Relaxed structures: LiYF4

Films of LiYF4 with (001) faces were cut to different thicknesses. Each has the bulk's composition, and bare surfaces. The in-plane lattice was held at the bulk's, and all atoms relaxed.

LiYF4 (I41/a), relaxed in HSE06:
{"group": "I4_1/a", "origin": 2, "cell": {"a": 5.176, "c": 10.744}, "sites": [["F", "16f", 0.1645, 0.4678, 0.7943], ["Li", "4a", 0, 0.25, 0.125], ["Y", "4b", 0, 0.25, 0.625]]}

LiYF4 (I41/a), relaxed in r2SCAN:
{"group": "I4_1/a", "origin": 2, "cell": {"a": 5.158, "c": 10.73}, "sites": [["F", "16f", 0.1638, 0.0305, 0.794], ["Li", "4a", 0, 0.25, 0.125], ["Y", "4b", 0, 0.25, 0.625]]}

LiYF4 (I41/a), relaxed in r2SCAN+SOC:
{"group": "I4_1/a", "origin": 2, "cell": {"a": 5.157, "c": 10.728}, "sites": [["F", "16f", 0.1637, 0.4695, 0.794], ["Li", "4a", 0, 0.25, 0.125], ["Y", "4b", 0, 0.25, 0.625]]}

The (001) surface of LiYF4 (I41/a), 5.3 Å film, relaxed in HSE06:
12
Lattice="5.176 0 0 0 5.176 0 0 0 17.398" pbc="T T F"
F 0.141 1.435 6.45
F 2.447 3.741 6.45
Li 3.882 2.588 7.059
Y 1.294 0 7.455
F 3.035 1.144 8.088
F 4.729 4.032 8.088
F 0.447 1.144 9.31
F 2.141 4.032 9.31
Y 3.882 0 9.943
Li 1.294 2.588 10.339
F 2.729 1.436 10.948
F 5.035 3.741 10.948

The (001) surface of LiYF4 (I41/a), 5.3 Å film, relaxed in PBEsol:
12
Lattice="5.162 0 0 0 5.162 0 0 0 17.398" pbc="T T F"
F 0.147 1.43 6.457
F 2.434 3.732 6.457
Li 3.871 2.581 7.062
Y 1.29 0 7.466
F 3.029 1.141 8.092
F 4.714 4.021 8.092
F 0.448 1.141 9.306
F 2.133 4.021 9.306
Y 3.871 0 9.932
Li 1.29 2.581 10.336
F 2.728 1.43 10.942
F 5.015 3.732 10.942

The (001) surface of LiYF4 (I41/a), 5.3 Å film, relaxed in r2SCAN:
12
Lattice="5.1577 0 0 0 5.1577 0 0 0 17.398" pbc="T T F"
F 0.136 1.447 6.454
F 2.442 3.711 6.454
Li 3.868 2.579 7.072
Y 1.289 0 7.452
F 3.033 1.146 8.095
F 4.704 4.012 8.095
F 0.454 1.146 9.303
F 2.125 4.012 9.303
Y 3.868 0 9.946
Li 1.289 2.579 10.326
F 2.715 1.447 10.944
F 5.021 3.711 10.944

The (001) surface of LiYF4 (I41/a), 5.3 Å film, relaxed in r2SCAN+SOC:
12
Lattice="5.1571 0 0 0 5.1571 0 0 0 17.398" pbc="T T F"
F 0.136 1.447 6.454
F 2.442 3.71 6.454
Li 3.868 2.579 7.072
Y 1.289 0 7.452
F 3.033 1.145 8.095
F 4.703 4.012 8.095
F 0.454 1.145 9.303
F 2.125 4.012 9.303
Y 3.868 0 9.946
Li 1.289 2.579 10.326
F 2.715 1.447 10.944
F 5.021 3.71 10.944

The (001) surface of LiYF4 (I41/a), 8.0 Å film, relaxed in HSE06:
18
Lattice="5.176 0 0 0 5.176 0 0 0 20.0648" pbc="T T F"
F 0.124 1.446 6.433
F 2.464 3.73 6.433
Li 3.882 2.588 7.093
Y 1.294 0 7.416
F 3.018 1.149 8.133
F 4.746 4.027 8.133
F 0.444 1.104 9.237
F 2.144 4.073 9.237
Y 3.882 0 10.032
Li 1.294 2.588 10.032
F 2.779 1.738 10.828
F 4.986 3.438 10.828
F 5.031 0.864 11.932
F 2.733 4.313 11.932
Y 3.882 2.588 12.648
Li 1.294 0 12.972
F 2.436 1.418 13.632
F 0.152 3.758 13.632

The (001) surface of LiYF4 (I41/a), 8.0 Å film, relaxed in PBEsol:
18
Lattice="5.162 0 0 0 5.162 0 0 0 20.0648" pbc="T T F"
F 0.129 1.442 6.45
F 2.452 3.72 6.45
Li 3.871 2.581 7.112
Y 1.29 0 7.436
F 3.011 1.145 8.151
F 4.732 4.017 8.151
F 0.441 1.101 9.242
F 2.14 4.061 9.242
Y 3.871 0 10.032
Li 1.29 2.581 10.032
F 2.77 1.732 10.823
F 4.973 3.43 10.823
F 5.016 0.86 11.914
F 2.727 4.302 11.914
Y 3.871 2.581 12.629
Li 1.29 0 12.953
F 2.429 1.42 13.614
F 0.152 3.742 13.614

The (001) surface of LiYF4 (I41/a), 8.0 Å film, relaxed in r2SCAN:
18
Lattice="5.1577 0 0 0 5.1577 0 0 0 20.0648" pbc="T T F"
F 0.118 1.458 6.442
F 2.461 3.7 6.442
Li 3.868 2.579 7.115
Y 1.289 0 7.416
F 3.016 1.15 8.145
F 4.721 4.008 8.145
F 0.45 1.107 9.234
F 2.129 4.05 9.234
Y 3.868 0 10.032
Li 1.289 2.579 10.032
F 2.761 1.739 10.831
F 4.976 3.418 10.831
F 5.018 0.853 11.92
F 2.718 4.305 11.92
Y 3.868 2.579 12.648
Li 1.289 0 12.95
F 2.411 1.408 13.623
F 0.168 3.75 13.623

The (001) surface of LiYF4 (I41/a), 8.0 Å film, relaxed in r2SCAN+SOC:
18
Lattice="5.1571 0 0 0 5.1571 0 0 0 20.0648" pbc="T T F"
F 0.118 1.458 6.442
F 2.461 3.7 6.442
Li 3.868 2.579 7.115
Y 1.289 0 7.417
F 3.015 1.15 8.145
F 4.72 4.007 8.145
F 0.45 1.107 9.234
F 2.129 4.05 9.234
Y 3.868 0 10.032
Li 1.289 2.579 10.032
F 2.761 1.739 10.831
F 4.975 3.418 10.831
F 5.018 0.853 11.92
F 2.718 4.305 11.92
Y 3.868 2.579 12.648
Li 1.289 0 12.95
F 2.41 1.407 13.623
F 0.168 3.75 13.623

The (001) surface of LiYF4 (I41/a), 10.7 Å film, relaxed in HSE06:
24
Lattice="5.176 0 0 0 5.176 0 0 0 22.7316" pbc="T T F"
F 0.119 1.441 6.421
F 2.469 3.735 6.421
Li 3.882 2.588 7.084
Y 1.294 0 7.407
F 3.017 1.152 8.13
F 4.747 4.024 8.13
F 0.452 1.109 9.222
F 2.136 4.067 9.222
Y 3.882 0 10.014
Li 1.294 2.588 10.048
F 2.77 1.734 10.87
F 4.994 3.442 10.87
F 4.994 0.854 11.862
F 2.77 4.322 11.862
Li 1.294 0 12.684
Y 3.882 2.588 12.718
F 2.136 1.479 13.51
F 0.452 3.697 13.51
F 4.747 1.436 14.602
F 3.017 3.74 14.602
Y 1.294 2.588 15.325
Li 3.882 0 15.647
F 2.469 1.147 16.31
F 0.119 4.029 16.31

The (001) surface of LiYF4 (I41/a), 10.7 Å film, relaxed in PBEsol:
24
Lattice="5.162 0 0 0 5.162 0 0 0 22.7316" pbc="T T F"
F 0.123 1.437 6.448
F 2.458 3.725 6.448
Li 3.871 2.581 7.113
Y 1.29 0 7.435
F 3.009 1.149 8.158
F 4.734 4.013 8.158
F 0.449 1.107 9.236
F 2.132 4.055 9.236
Y 3.871 0 10.023
Li 1.29 2.581 10.061
F 2.762 1.727 10.877
F 4.981 3.435 10.877
F 4.981 0.854 11.855
F 2.762 4.308 11.855
Li 1.29 0 12.671
Y 3.871 2.581 12.709
F 2.132 1.474 13.496
F 0.449 3.688 13.496
F 4.734 1.432 14.574
F 3.009 3.73 14.574
Y 1.29 2.581 15.296
Li 3.871 0 15.619
F 2.458 1.144 16.283
F 0.123 4.018 16.283

The (001) surface of LiYF4 (I41/a), 10.7 Å film, relaxed in r2SCAN:
24
Lattice="5.1577 0 0 0 5.1577 0 0 0 22.7316" pbc="T T F"
F 0.112 1.453 6.432
F 2.466 3.705 6.432
Li 3.868 2.579 7.107
Y 1.289 0 7.409
F 3.014 1.154 8.143
F 4.723 4.003 8.143
F 0.457 1.113 9.221
F 2.122 4.044 9.221
Y 3.868 0 10.016
Li 1.289 2.579 10.051
F 2.752 1.734 10.875
F 4.985 3.424 10.875
F 4.985 0.845 11.857
F 2.752 4.312 11.857
Li 1.289 0 12.68
Y 3.868 2.579 12.716
F 2.122 1.466 13.511
F 0.457 3.692 13.511
F 4.723 1.425 14.588
F 3.014 3.733 14.588
Y 1.289 2.579 15.323
Li 3.868 0 15.624
F 2.466 1.126 16.3
F 0.112 4.032 16.3

The (001) surface of LiYF4 (I41/a), 10.7 Å film, relaxed in r2SCAN+SOC:
24
Lattice="5.1571 0 0 0 5.1571 0 0 0 22.7316" pbc="T T F"
F 0.112 1.453 6.432
F 2.466 3.705 6.432
Li 3.868 2.579 7.108
Y 1.289 0 7.409
F 3.013 1.154 8.144
F 4.722 4.003 8.144
F 0.457 1.113 9.221
F 2.122 4.044 9.221
Y 3.868 0 10.016
Li 1.289 2.579 10.051
F 2.752 1.733 10.875
F 4.984 3.424 10.875
F 4.984 0.845 11.857
F 2.752 4.312 11.857
Li 1.289 0 12.68
Y 3.868 2.579 12.716
F 2.122 1.465 13.511
F 0.457 3.692 13.511
F 4.722 1.424 14.588
F 3.013 3.733 14.588
Y 1.289 2.579 15.323
Li 3.868 0 15.624
F 2.466 1.126 16.299
F 0.112 4.031 16.299

The (001) surface of LiYF4 (I41/a), 13.3 Å film, relaxed in HSE06:
30
Lattice="5.176 0 0 0 5.176 0 0 0 25.3984" pbc="T T F"
F 0.118 1.44 6.411
F 2.47 3.736 6.411
Li 3.882 2.588 7.075
Y 1.294 0 7.397
F 3.016 1.154 8.122
F 4.748 4.022 8.122
F 0.45 1.111 9.209
F 2.138 4.065 9.209
Y 3.882 0 10.005
Li 1.294 2.588 10.036
F 2.764 1.733 10.866
F 5 3.444 10.866
F 4.999 0.846 11.846
F 2.765 4.33 11.846
Li 1.294 0 12.699
Y 3.882 2.588 12.699
F 2.14 1.471 13.552
F 0.448 3.705 13.552
F 4.737 1.47 14.532
F 3.027 3.706 14.532
Li 3.882 0 15.362
Y 1.294 2.588 15.394
F 2.405 0.844 16.19
F 0.183 4.332 16.19
F 0.14 1.722 17.276
F 2.448 3.454 17.276
Y 1.294 0 18.001
Li 3.882 2.588 18.323
F 2.734 1.176 18.987
F 5.03 4 18.987

The (001) surface of LiYF4 (I41/a), 13.3 Å film, relaxed in PBEsol:
30
Lattice="5.162 0 0 0 5.162 0 0 0 25.3984" pbc="T T F"
F 0.122 1.436 6.447
F 2.459 3.726 6.447
Li 3.871 2.581 7.113
Y 1.29 0 7.435
F 3.007 1.151 8.16
F 4.735 4.011 8.16
F 0.447 1.11 9.232
F 2.134 4.052 9.232
Y 3.871 0 10.023
Li 1.29 2.581 10.058
F 2.756 1.724 10.883
F 4.987 3.438 10.883
F 4.986 0.847 11.848
F 2.757 4.315 11.848
Li 1.29 0 12.699
Y 3.871 2.581 12.699
F 2.137 1.467 13.55
F 0.444 3.695 13.55
F 4.729 1.465 14.515
F 3.014 3.697 14.515
Li 3.871 0 15.34
Y 1.29 2.581 15.375
F 2.4 0.843 16.166
F 0.181 4.319 16.166
F 0.14 1.717 17.238
F 2.441 3.445 17.238
Y 1.29 0 17.963
Li 3.871 2.581 18.285
F 2.726 1.169 18.951
F 5.017 3.993 18.951

The (001) surface of LiYF4 (I41/a), 13.3 Å film, relaxed in r2SCAN:
30
Lattice="5.1577 0 0 0 5.1577 0 0 0 25.3984" pbc="T T F"
F 0.111 1.451 6.423
F 2.468 3.706 6.423
Li 3.868 2.579 7.1
Y 1.289 0 7.401
F 3.013 1.156 8.138
F 4.724 4.002 8.138
F 0.455 1.116 9.21
F 2.124 4.042 9.21
Y 3.868 0 10.008
Li 1.289 2.579 10.041
F 2.746 1.731 10.873
F 4.99 3.426 10.873
F 4.99 0.838 11.843
F 2.747 4.319 11.843
Li 1.289 0 12.699
Y 3.868 2.579 12.699
F 2.128 1.457 13.555
F 0.451 3.7 13.555
F 4.716 1.457 14.526
F 3.021 3.701 14.526
Li 3.868 0 15.357
Y 1.289 2.579 15.39
F 2.405 0.834 16.188
F 0.174 4.324 16.188
F 0.134 1.723 17.261
F 2.445 3.435 17.261
Y 1.289 0 17.998
Li 3.868 2.579 18.298
F 2.741 1.178 18.975
F 4.996 3.98 18.975

The (001) surface of LiYF4 (I41/a), 13.3 Å film, relaxed in r2SCAN+SOC:
30
Lattice="5.1571 0 0 0 5.1571 0 0 0 25.3984" pbc="T T F"
F 0.111 1.451 6.424
F 2.467 3.706 6.424
Li 3.868 2.579 7.1
Y 1.289 0 7.401
F 3.012 1.156 8.138
F 4.724 4.002 8.138
F 0.455 1.115 9.21
F 2.123 4.042 9.21
Y 3.868 0 10.008
Li 1.289 2.579 10.041
F 2.746 1.731 10.873
F 4.99 3.426 10.873
F 4.989 0.838 11.843
F 2.746 4.319 11.843
Li 1.289 0 12.699
Y 3.868 2.579 12.699
F 2.128 1.457 13.555
F 0.451 3.7 13.555
F 4.715 1.456 14.526
F 3.02 3.701 14.526
Li 3.868 0 15.357
Y 1.289 2.579 15.39
F 2.405 0.834 16.188
F 0.174 4.323 16.188
F 0.134 1.723 17.26
F 2.445 3.434 17.26
Y 1.289 0 17.997
Li 3.868 2.579 18.298
F 2.741 1.178 18.975
F 4.995 3.979 18.975
